Relaxed structures: La2Ni2In

Shear strain was applied to La2Ni2In between [110] and [001]. The strain is the decrease of the right angle between them, in hundredths of a radian. Indices refer to the conventional cell of the ordered crystal (P4/mbm). Only the atoms relaxed in the strained cells.

La2Ni2In (P4/mbm), +1.5% shear strain between [110] and [001], relaxed in r2SCAN (VASP):
{"group": "C2/m", "cell": {"a": 10.786, "b": 10.786, "c": 3.869, "beta": 90.86}, "sites": [["In", "4e", 0.25, 0.25, 0], ["La", "4h", 0, 0.3225, 0.5], ["La", "4i", 0.1775, 0, 0.4986], ["Ni", "4g", 0, 0.1176, 0], ["Ni", "4i", 0.1175, 0.5, 0.9997]]}

La2Ni2In (P4/mbm), +1.5% shear strain between [110] and [001], relaxed in PBEsol (Quantum ESPRESSO):
{"group": "C2/m", "cell": {"a": 10.617, "b": 10.616, "c": 3.83, "beta": 90.86}, "sites": [["In", "4e", 0.25, 0.25, 0], ["La", "4h", 0, 0.3245, 0.5], ["La", "4i", 0.1755, 0, 0.4988], ["Ni", "4g", 0, 0.1208, 0], ["Ni", "4i", 0.1207, 0.5, 0.9997]]}

La2Ni2In (P4/mbm), +3% shear strain between [110] and [001], relaxed in r2SCAN (VASP):
{"group": "C2/m", "cell": {"a": 10.787, "b": 10.786, "c": 3.869, "beta": 91.72}, "sites": [["In", "4e", 0.25, 0.25, 0], ["La", "4h", 0, 0.3227, 0.5], ["La", "4i", 0.1774, 0, 0.4974], ["Ni", "4g", 0, 0.1177, 0], ["Ni", "4i", 0.1175, 0.5, 0.9995]]}

La2Ni2In (P4/mbm), +3% shear strain between [110] and [001], relaxed in PBEsol (Quantum ESPRESSO):
{"group": "C2/m", "cell": {"a": 10.617, "b": 10.616, "c": 3.83, "beta": 91.72}, "sites": [["In", "4e", 0.25, 0.25, 0], ["La", "4h", 0, 0.3246, 0.5], ["La", "4i", 0.1754, 0, 0.4976], ["Ni", "4g", 0, 0.1209, 0], ["Ni", "4i", 0.1207, 0.5, 0.9994]]}

La2Ni2In (P4/mbm), +4.5% shear strain between [110] and [001], relaxed in r2SCAN (VASP):
{"group": "C2/m", "cell": {"a": 10.789, "b": 10.786, "c": 3.869, "beta": 92.58}, "sites": [["In", "4e", 0.25, 0.25, 0], ["La", "4h", 0, 0.3228, 0.5], ["La", "4i", 0.1773, 0, 0.4961], ["Ni", "4g", 0, 0.1179, 0], ["Ni", "4i", 0.1175, 0.5, 0.9992]]}

La2Ni2In (P4/mbm), +4.5% shear strain between [110] and [001], relaxed in PBEsol (Quantum ESPRESSO):
{"group": "C2/m", "cell": {"a": 10.619, "b": 10.616, "c": 3.831, "beta": 92.58}, "sites": [["In", "4e", 0.25, 0.25, 0], ["La", "4h", 0, 0.3248, 0.5], ["La", "4i", 0.1753, 0, 0.4964], ["Ni", "4g", 0, 0.1212, 0], ["Ni", "4i", 0.1207, 0.5, 0.999]]}
